Cubic NiCu2Al from first principles

The starting structure is that of Cu3Al (Fm-3m), with 1/3 of the Cu replaced by Ni in one ordered arrangement.

Method
The geometry is from PBEsol (420 eV cutoff) under symmetry constraints. Values from the machine-learned potential SevenNet-0 follow a separate relaxation.

Computing times, on virtual CPUs of a shared Intel Xeon (Granite Rapids) server
Method | k-points | One run
PBEsol | 10×10×10 | 18 s on 1 CPU
r2SCAN | 10×10×10 | 18 s on 1 CPU
SevenNet-0 | n/a | under 1 s on 1 CPU
One run is the wall time to compute the 4-atom cell from scratch, at fixed geometry with those k-points, plus any analysis of its bands, orbitals and charges, which differs between methods.

The density of states is a broadened average over interpolated bands, and can be 20% or more from the value at the Fermi level itself. The properties listed below are for a state with no moment on Ni. The Fermi velocity is from interpolated bands, which at times puts it 10 to 20% too low.

Structure
The crystal is cubic (F-43m). Its primitive cell in JSON:
{"lattice_angstrom": [[0.0, 2.8505, 2.8505], [2.8505, 0.0, 2.8505], [2.8505, 2.8505, 0.0]], "species": ["Al", "Ni", "Cu", "Cu"], "fractional": [[0.0, 0.0, 0.0], [0.75, 0.75, 0.75], [0.5, 0.5, 0.5], [0.25, 0.25, 0.25]]}

Properties
Property | Method and value
Formation energy (eV/atom) | PBEsol gives −0.278, SevenNet-0 gives −0.288
Volume per atom (Å³) | PBEsol gives 11.58, SevenNet-0 gives 11.99
Bulk modulus (GPa) | PBEsol gives 169
Density of states at E_F (states/eV per atom) | PBEsol gives 0.40
Shear modulus (GPa) | PBEsol gives 41
Highest phonon at Γ (cm⁻¹) | PBEsol gives 315, SevenNet-0 gives 273
Mean Fermi velocity (10⁵ m/s) | PBEsol gives 8.1

It has no band gap in PBEsol. The force field EAM disagrees on the bulk modulus, giving 110 GPa.

Stability
At 0 K, PBEsol finds no imaginary vibration at the zone centre, though SevenNet-0 finds almost no stiffness against one strain.